Relaxed structures: BaAgAs

A uniaxial stress strained BaAgAs along [0001]. Positive strain is tensile. The atoms and the rest of the lattice relaxed, so that the only stress is the imposed one.

BaAgAs (P63/mmc), relaxed in TPSS (VASP):
{"group": "P6_3/mmc", "cell": {"a": 4.647, "c": 8.906}, "sites": [["Ag", "2d", "1/3", "2/3", 0.75], ["As", "2c", "1/3", "2/3", 0.25], ["Ba", "2a", 0, 0, 0]]}

BaAgAs (P63/mmc), relaxed in PBE+D4 (CP2K):
{"group": "P6_3/mmc", "cell": {"a": 4.632, "c": 8.972}, "sites": [["Ag", "2d", "1/3", "2/3", 0.75], ["As", "2c", "1/3", "2/3", 0.25], ["Ba", "2a", 0, 0, 0]]}

BaAgAs (P63/mmc), -1.5% uniaxial strain along [0001], relaxed in PBE (GPAW):
{"group": "P6_3/mmc", "cell": {"a": 4.673, "c": 8.958}, "sites": [["Ag", "2d", "1/3", "2/3", 0.75], ["As", "2c", "1/3", "2/3", 0.25], ["Ba", "2a", 0, 0, 0]]}

BaAgAs (P63/mmc), -1.5% uniaxial strain along [0001], relaxed in TPSS (VASP):
{"group": "P6_3/mmc", "cell": {"a": 4.659, "c": 8.773}, "sites": [["Ag", "2d", "1/3", "2/3", 0.75], ["As", "2c", "1/3", "2/3", 0.25], ["Ba", "2a", 0, 0, 0]]}

BaAgAs (P63/mmc), -0.75% uniaxial strain along [0001], relaxed in PBE (GPAW):
{"group": "P6_3/mmc", "cell": {"a": 4.666, "c": 9.026}, "sites": [["Ag", "2d", "1/3", "2/3", 0.75], ["As", "2c", "1/3", "2/3", 0.25], ["Ba", "2a", 0, 0, 0]]}

BaAgAs (P63/mmc), -0.75% uniaxial strain along [0001], relaxed in TPSS (VASP):
{"group": "P6_3/mmc", "cell": {"a": 4.653, "c": 8.839}, "sites": [["Ag", "2d", "1/3", "2/3", 0.75], ["As", "2c", "1/3", "2/3", 0.25], ["Ba", "2a", 0, 0, 0]]}

BaAgAs (P63/mmc), +0.75% uniaxial strain along [0001], relaxed in PBE (GPAW):
{"group": "P6_3/mmc", "cell": {"a": 4.654, "c": 9.162}, "sites": [["Ag", "2d", "1/3", "2/3", 0.75], ["As", "2c", "1/3", "2/3", 0.25], ["Ba", "2a", 0, 0, 0]]}

BaAgAs (P63/mmc), +0.75% uniaxial strain along [0001], relaxed in TPSS (VASP):
{"group": "P6_3/mmc", "cell": {"a": 4.641, "c": 8.973}, "sites": [["Ag", "2d", "1/3", "2/3", 0.75], ["As", "2c", "1/3", "2/3", 0.25], ["Ba", "2a", 0, 0, 0]]}

BaAgAs (P63/mmc), +1.5% uniaxial strain along [0001], relaxed in PBE (GPAW):
{"group": "P6_3/mmc", "cell": {"a": 4.649, "c": 9.23}, "sites": [["Ag", "2d", "1/3", "2/3", 0.75], ["As", "2c", "1/3", "2/3", 0.25], ["Ba", "2a", 0, 0, 0]]}

BaAgAs (P63/mmc), +1.5% uniaxial strain along [0001], relaxed in TPSS (VASP):
{"group": "P6_3/mmc", "cell": {"a": 4.635, "c": 9.04}, "sites": [["Ag", "2d", "1/3", "2/3", 0.75], ["As", "2c", "1/3", "2/3", 0.25], ["Ba", "2a", 0, 0, 0]]}

BaAgAs (P63/mmc), +1.5% uniaxial strain along [0001], relaxed in PBE+D4 (CP2K):
{"group": "P6_3/mmc", "cell": {"a": 4.621, "c": 9.107}, "sites": [["Ag", "2d", "1/3", "2/3", 0.75], ["As", "2c", "1/3", "2/3", 0.25], ["Ba", "2a", 0, 0, 0]]}

BaAgAs (P63/mmc), +1.5% uniaxial strain along [0001], other dimensions held, relaxed in PBE (GPAW):
{"group": "P6_3/mmc", "cell": {"a": 4.66, "c": 9.23}, "sites": [["Ag", "2d", "1/3", "2/3", 0.75], ["As", "2c", "1/3", "2/3", 0.25], ["Ba", "2a", 0, 0, 0]]}

BaAgAs (P63/mmc), +1.5% uniaxial strain along [0001], other dimensions held, relaxed in TPSS (VASP):
{"group": "P6_3/mmc", "cell": {"a": 4.647, "c": 9.04}, "sites": [["Ag", "2d", "1/3", "2/3", 0.75], ["As", "2c", "1/3", "2/3", 0.25], ["Ba", "2a", 0, 0, 0]]}
